Computed properties of Mo3SnSe8 (Pmm2)

This crystal was built from Mo3SnS8 (Pmm2; itself made from MoS2 by substitution) by replacing S by Se.

The geometry is from rev-vdW-DF2 (VASP, 450 eV cutoff) under symmetry constraints.

Computing times, on virtual CPUs of a shared server
Method | k-points | One run
rev-vdW-DF2 (VASP) | 10×3×6 | 2.7 min on 8 CPUs
One run is the wall time to compute the 12-atom cell from scratch, at fixed geometry with those k-points, plus any analysis of its bands, orbitals and charges, which differs between methods.

A machine-learned potential finds that this structure, once disturbed, distorts and gains at least 30 meV per atom. The density of states is a broadened average over interpolated bands, and can be 20% or more from the value at the Fermi level itself.

The crystal is orthorhombic (Pmm2). Its primitive cell in JSON:
{"lattice_angstrom": [[0.0, 3.3672, 0.0], [0.0, 0.0, 12.7819], [6.1268, 0.0, 0.0]], "species": ["Se", "Se", "Se", "Se", "Se", "Se", "Se", "Se", "Mo", "Mo", "Mo", "Sn"], "fractional": [[0.5, 0.133, 0.312], [0.0, 0.3729, 0.1629], [0.5, 0.867, 0.312], [0.0, 0.6271, 0.1629], [0.0, 0.1351, 0.8661], [0.5, 0.3726, 0.6628], [0.0, 0.8649, 0.8661], [0.5, 0.6274, 0.6628], [0.5, 0.5, 0.3323], [0.0, 0.0, 0.1709], [0.0, 0.5, 0.8321], [0.5, 0.0, 0.657]]}

Method | Formation energy (eV/atom) | Volume per atom (Å³) | Density of states within 0.4 eV of E_F (states/eV per atom)
rev-vdW-DF2 | −0.410 | 21.97 | 0.27

It has no band gap in rev-vdW-DF2, and the states at the Fermi level are mainly Mo d and Se p. The tight-binding model GFN1-xTB disagrees on the volume per atom, giving 20.35 Å³.